Relaxed structures: VRu

The amount of Cr in VRu was varied, by putting it in place of one V atom in cells of 32, 16 and 8 atoms. In each cell the atoms and the lattice relaxed.

Cr substituting for V in VRu (Pm-3m), 6.25% Cr, spin-polarized, relaxed in PBEsol (our DFT code):
{"group": "Fm-3m", "cell": {"a": 11.885}, "sites": [["Cr", "4a", 0, 0, 0], ["Ru", "32f", 0.1219, 0.1219, 0.3781], ["Ru", "32f", 0.1279, 0.1279, 0.1279], ["V", "4b", 0, 0, 0.5], ["V", "8c", 0.25, 0.25, 0.25], ["V", "24d", 0, 0.25, 0.25], ["V", "24e", 0, 0, 0.2419]]}

Cr substituting for V in VRu (Pm-3m), 6.25% Cr, spin-polarized, relaxed in r2SCAN (VASP) (doubtful):
{"group": "Fm-3m", "cell": {"a": 12.002}, "sites": [["Cr", "4a", 0, 0, 0], ["Ru", "32f", 0.1228, 0.1228, 0.3772], ["Ru", "32f", 0.128, 0.128, 0.128], ["V", "4b", 0, 0, 0.5], ["V", "8c", 0.25, 0.25, 0.25], ["V", "24d", 0, 0.25, 0.25], ["V", "24e", 0, 0, 0.2441]]}

Cr substituting for V in VRu (Pm-3m), 12.5% Cr, spin-polarized, relaxed in PBEsol (our DFT code):
{"group": "Pm-3m", "cell": {"a": 5.94}, "sites": [["Cr", "1a", 0, 0, 0], ["Ru", "8g", 0.2514, 0.2514, 0.2514], ["V", "1b", 0.5, 0.5, 0.5], ["V", "3c", 0, 0.5, 0.5], ["V", "3d", 0, 0, 0.5]]}

Cr substituting for V in VRu (Pm-3m), 12.5% Cr, spin-polarized, relaxed in r2SCAN (VASP) (doubtful):
{"group": "Pm-3m", "cell": {"a": 6.002}, "sites": [["Cr", "1a", 0, 0, 0], ["Ru", "8g", 0.2529, 0.2529, 0.2529], ["V", "1b", 0.5, 0.5, 0.5], ["V", "3c", 0, 0.5, 0.5], ["V", "3d", 0, 0, 0.5]]}

Cr substituting for V in VRu (Pm-3m), 25% Cr, spin-polarized, relaxed in PBEsol (our DFT code):
{"group": "Im-3m", "cell": {"a": 5.937}, "sites": [["Cr", "2a", 0, 0, 0], ["Ru", "8c", 0.25, 0.25, 0.25], ["V", "6b", 0, 0, 0.5]]}

Cr substituting for V in VRu (Pm-3m), 25% Cr, spin-polarized, relaxed in r2SCAN (VASP) (doubtful):
{"group": "Im-3m", "cell": {"a": 5.994}, "sites": [["Cr", "2a", 0, 0, 0], ["Ru", "8c", 0.25, 0.25, 0.25], ["V", "6b", 0, 0, 0.5]]}

Cr substituting for V in VRu (Pm-3m), 25% Cr, spin-polarized, relaxed in HSE06 (our DFT code) (doubtful):
{"group": "Im-3m", "cell": {"a": 6.002}, "sites": [["Cr", "2a", 0, 0, 0], ["Ru", "8c", 0.25, 0.25, 0.25], ["V", "6b", 0, 0, 0.5]]}

Cr substituting for V in VRu (Pm-3m), 25% Cr, spin-polarized, relaxed in LDA (SIESTA):
{"group": "Im-3m", "cell": {"a": 5.902}, "sites": [["Cr", "2a", 0, 0, 0], ["Ru", "8c", 0.25, 0.25, 0.25], ["V", "6b", 0, 0, 0.5]]}
